Relaxed structures: HfTiNbN3

In HfTiNbN3, every Ti atom was replaced by Al or Zr. Each began in the structure of HfTiNbN3, and the atoms and the lattice relaxed within its symmetry.

HfAlNbN3 (P3m1), relaxed in PBEsol:
{"group": "P3m1", "cell": {"a": 3.059, "c": 7.574}, "sites": [["Al", "1a", 0, 0, 0.0032], ["Hf", "1c", "2/3", "1/3", 0.6624], ["N", "1a", 0, 0, 0.5029], ["N", "1b", "1/3", "2/3", 0.8498], ["N", "1c", "2/3", "1/3", 0.1441], ["Nb", "1b", "1/3", "2/3", 0.3375]]}

HfZrNbN3 (P3m1), held on the lattice of HfTiNbN3, relaxed in r2SCAN:
{"group": "P3m1", "cell": {"a": 3.115, "c": 7.601}, "sites": [["Hf", "1c", "2/3", "1/3", 0.6609], ["N", "1a", 0, 0, 0.5007], ["N", "1b", "1/3", "2/3", 0.8279], ["N", "1c", "2/3", "1/3", 0.1719], ["Nb", "1b", "1/3", "2/3", 0.333], ["Zr", "1a", 0, 0, 0.0057]]}

HfZrNbN3 (P3m1), held on the lattice of HfTiNbN3, relaxed in PBEsol:
{"group": "P3m1", "cell": {"a": 3.093, "c": 7.554}, "sites": [["Hf", "1c", "2/3", "1/3", 0.6614], ["N", "1a", 0, 0, 0.4986], ["N", "1b", "1/3", "2/3", 0.8287], ["N", "1c", "2/3", "1/3", 0.173], ["Nb", "1b", "1/3", "2/3", 0.3331], ["Zr", "1a", 0, 0, 0.0051]]}
